Crystal record: Pt2Ag2AlAs (P4mm)

Pt2Ag2AlAs was modelled from Ir2Pd2AlAs (P4mm; itself made from PdNiGe by substitution) by replacing Pd by Ag, then replacing Ir by Pt.

How was it computed?
VASP relaxed the cell in PBEsol, with PBE PAW potentials (Al, As, Ag, Pt), a 450 eV cutoff, Gaussian smearing of 0.1 eV. A copy was also relaxed with the machine-learned potential PET-OMAD-S.

Computing times, on virtual CPUs of a shared server
Method | k-points | One run
PBEsol (VASP) | 9×9×6 | 75 s on 1 CPU
SCAN (VASP) | 9×9×6 | 2.6 min on 2 CPUs
PET-OMAD-S | n/a | under 1 s on 1 CPU
One run is the wall time to compute the 6-atom cell from scratch, at fixed geometry with those k-points, plus any analysis of its bands, orbitals and charges, which differs between methods.

A machine-learned potential finds that this structure, once disturbed, distorts and gains at least 18 meV per atom. The density of states is a broadened average over interpolated bands, and can be 20% or more from the value at the Fermi level itself.

Where are the atoms?
The crystal is tetragonal, P4mm (No. 99), with a = 3.982 Å, c = 6.373 Å. Its sites are Al 1b (1/2, 1/2, 0.251); As 1a (0, 0, 0.748); Ag 1b (1/2, 1/2, 0.648), 1a (0, 0, 0.342); Pt 2c (0, 1/2, 0.006).

What does the calculation predict?
Method | Formation energy (eV/atom) | Volume per atom (Å³) | Density of states at E_F (states/eV per atom)
PBEsol | −0.224 | 16.85 | 0.55
PET-OMAD-S | −0.233 | 16.81 | n/a

It has no band gap in PBEsol.

What is known of its stability?
At 0 K, PET-OMAD-S finds it unstable against strain.